Relaxed structures: ZnTe

Hydrostatic pressure was applied to ZnTe. The atoms and the lattice relaxed at each pressure.

ZnTe (P63/mmc), unstable to distortion according to a learned potential, relaxed in TM (VASP):
{"group": "P6_3/mmc", "cell": {"a": 4.479, "c": 6.406}, "sites": [["Te", "2c", "1/3", "2/3", 0.25], ["Zn", "2d", "1/3", "2/3", 0.75]]}

ZnTe (P63/mmc), unstable to distortion according to a learned potential, relaxed in HSE06 (VASP) (doubtful: it relaxed to a cell whose proportions differ from the given one's by over 8%):
{"group": "P6_3/mmc", "cell": {"a": 4.452, "c": 7.25}, "sites": [["Te", "2c", "1/3", "2/3", 0.25], ["Zn", "2d", "1/3", "2/3", 0.75]]}

ZnTe (P63/mmc), unstable to distortion according to a learned potential, relaxed in vdW-DF-C09 (SIESTA):
{"group": "P6_3/mmc", "cell": {"a": 4.584, "c": 6.282}, "sites": [["Te", "2c", "1/3", "2/3", 0.25], ["Zn", "2d", "1/3", "2/3", 0.75]]}

ZnTe (P63/mmc), at 2 GPa, relaxed in PBEsol (ABINIT):
{"group": "P6_3/mmc", "cell": {"a": 4.448, "c": 6.25}, "sites": [["Te", "2c", "1/3", "2/3", 0.25], ["Zn", "2d", "1/3", "2/3", 0.75]]}

ZnTe (P63/mmc), at 2 GPa, relaxed in r2SCAN (VASP):
{"group": "P6_3/mmc", "cell": {"a": 4.44, "c": 6.537}, "sites": [["Te", "2c", "1/3", "2/3", 0.25], ["Zn", "2d", "1/3", "2/3", 0.75]]}

ZnTe (P63/mmc), at 2 GPa, relaxed in TM (VASP):
{"group": "P6_3/mmc", "cell": {"a": 4.446, "c": 6.238}, "sites": [["Te", "2c", "1/3", "2/3", 0.25], ["Zn", "2d", "1/3", "2/3", 0.75]]}

ZnTe (P63/mmc), at 2 GPa, relaxed in HSE06 (VASP) (doubtful: the k-mesh, or the interpolation on it, may be too coarse):
{"group": "P6_3/mmc", "cell": {"a": 4.467, "c": 6.497}, "sites": [["Te", "2c", "1/3", "2/3", 0.25], ["Zn", "2d", "1/3", "2/3", 0.75]]}

ZnTe (P63/mmc), at 2 GPa, relaxed in vdW-DF-C09 (SIESTA):
{"group": "P6_3/mmc", "cell": {"a": 4.539, "c": 6.152}, "sites": [["Te", "2c", "1/3", "2/3", 0.25], ["Zn", "2d", "1/3", "2/3", 0.75]]}

ZnTe (P63/mmc), at 4 GPa, relaxed in PBEsol (ABINIT):
{"group": "P6_3/mmc", "cell": {"a": 4.417, "c": 6.115}, "sites": [["Te", "2c", "1/3", "2/3", 0.25], ["Zn", "2d", "1/3", "2/3", 0.75]]}

ZnTe (P63/mmc), at 4 GPa, relaxed in TM (VASP):
{"group": "P6_3/mmc", "cell": {"a": 4.422, "c": 6.091}, "sites": [["Te", "2c", "1/3", "2/3", 0.25], ["Zn", "2d", "1/3", "2/3", 0.75]]}

ZnTe (P63/mmc), at 4 GPa, relaxed in HSE06 (VASP) (doubtful: the k-mesh, or the interpolation on it, may be too coarse):
{"group": "P6_3/mmc", "cell": {"a": 4.439, "c": 6.305}, "sites": [["Te", "2c", "1/3", "2/3", 0.25], ["Zn", "2d", "1/3", "2/3", 0.75]]}

ZnTe (P63/mmc), at 4 GPa, relaxed in vdW-DF-C09 (SIESTA):
{"group": "P6_3/mmc", "cell": {"a": 4.502, "c": 6.048}, "sites": [["Te", "2c", "1/3", "2/3", 0.25], ["Zn", "2d", "1/3", "2/3", 0.75]]}

ZnTe (P63/mmc), at 6 GPa, relaxed in PBEsol (ABINIT):
{"group": "P6_3/mmc", "cell": {"a": 4.388, "c": 6.013}, "sites": [["Te", "2c", "1/3", "2/3", 0.25], ["Zn", "2d", "1/3", "2/3", 0.75]]}

ZnTe (P63/mmc), at 6 GPa, relaxed in r2SCAN (VASP):
{"group": "P6_3/mmc", "cell": {"a": 4.394, "c": 6.178}, "sites": [["Te", "2c", "1/3", "2/3", 0.25], ["Zn", "2d", "1/3", "2/3", 0.75]]}

ZnTe (P63/mmc), at 6 GPa, relaxed in TM (VASP):
{"group": "P6_3/mmc", "cell": {"a": 4.399, "c": 5.962}, "sites": [["Te", "2c", "1/3", "2/3", 0.25], ["Zn", "2d", "1/3", "2/3", 0.75]]}

ZnTe (P63/mmc), at 6 GPa, relaxed in HSE06 (VASP) (doubtful: the k-mesh, or the interpolation on it, may be too coarse):
{"group": "P6_3/mmc", "cell": {"a": 4.411, "c": 6.174}, "sites": [["Te", "2c", "1/3", "2/3", 0.25], ["Zn", "2d", "1/3", "2/3", 0.75]]}

ZnTe (P63/mmc), at 6 GPa, relaxed in vdW-DF-C09 (SIESTA):
{"group": "P6_3/mmc", "cell": {"a": 4.467, "c": 5.97}, "sites": [["Te", "2c", "1/3", "2/3", 0.25], ["Zn", "2d", "1/3", "2/3", 0.75]]}
